Relaxed structures: MoW3Ge4Si4

The amount of In in MoW3Ge4Si4 was varied, by putting it in place of one Si atom (next to 5 Ge, 1 Mo and 4 W) in cells of 60, 24 and 12 atoms. In each cell the atoms and the lattice relaxed.

In substituting for Si (next to 5 Ge, 1 Mo and 4 W) in MoW3Ge4Si4 (I4mm), 5% In, relaxed in PBEsol:
{"group": "I4", "cell": {"a": 10.31, "c": 16.085}, "sites": [["Ge", "2a", 0, 0, 0.1321], ["Ge", "2a", 0, 0, 0.6319], ["Ge", "4b", 0, 0.5, 0.3828], ["Ge", "8c", 0.0987, 0.7003, 0.6332], ["Ge", "8c", 0.0999, 0.6996, 0.1337], ["Ge", "8c", 0.1001, 0.2002, 0.3823], ["Ge", "8c", 0.1027, 0.205, 0.8811], ["In", "2a", 0, 0, 0.9639], ["Mo", "2a", 0, 0, 0.7929], ["Mo", "8c", 0.0995, 0.7003, 0.2984], ["Si", "2a", 0, 0, 0.4688], ["Si", "4b", 0, 0.5, 0.2193], ["Si", "8c", 0.0982, 0.7007, 0.469], ["Si", "8c", 0.0995, 0.7012, 0.9699], ["Si", "8c", 0.1003, 0.1994, 0.7186], ["Si", "8c", 0.1006, 0.2002, 0.2189], ["W", "2a", 0, 0, 0.2975], ["W", "4b", 0, 0.5, 0.0484], ["W", "8c", 0.0995, 0.6996, 0.7985], ["W", "8c", 0.0996, 0.2002, 0.548], ["W", "8c", 0.1039, 0.2071, 0.0516]]}

In substituting for Si (next to 5 Ge, 1 Mo and 4 W) in MoW3Ge4Si4 (I4mm), 12.5% In, relaxed in PBEsol:
24
Lattice="6.5448 0 0 0 -6.5476 0 -3.2724 0 -8.1022" pbc="T T T"
Mo 0 -3.274 -8.061
W 3.272 -3.274 -8.09
W 0 0 -8.057
Mo 3.272 0 -7.998
Si -1.643 -4.917 -6.782
Si 1.643 -4.917 -6.782
Si -1.643 -1.631 -6.782
Si 1.643 -1.631 -6.782
Ge 0 -3.274 -5.41
Ge 3.272 -3.274 -5.432
Ge 0 0 -5.382
Ge 3.272 0 -5.397
W 1.684 -4.86 -4.074
W 4.861 -4.86 -4.074
W 1.684 -1.688 -4.074
W 4.861 -1.688 -4.074
Si 0 -3.274 -2.764
Si 3.272 -3.274 -2.755
Si 3.272 0 -2.764
In 0 0 -2.656
Ge 1.67 -4.876 -1.31
Ge 4.875 -4.876 -1.31
Ge 1.67 -1.672 -1.31
Ge 4.875 -1.672 -1.31

In substituting for Si (next to 5 Ge, 1 Mo and 4 W) in MoW3Ge4Si4 (I4mm), 25% In, relaxed in PBEsol:
12
Lattice="3.2843 -3.2843 0 3.2843 3.2843 0 0 3.2843 8.2542" pbc="T T T"
W 3.284 0 0.044
Mo 3.284 3.284 0.108
Si 1.642 1.642 1.349
Si 4.927 1.642 1.349
Ge 3.284 0 2.73
Ge 3.284 3.284 2.73
W 1.642 1.642 4.025
W 4.927 1.642 4.025
Si 3.284 3.284 5.398
In 3.284 0 5.55
Ge 1.642 1.642 6.983
Ge 4.927 1.642 6.983
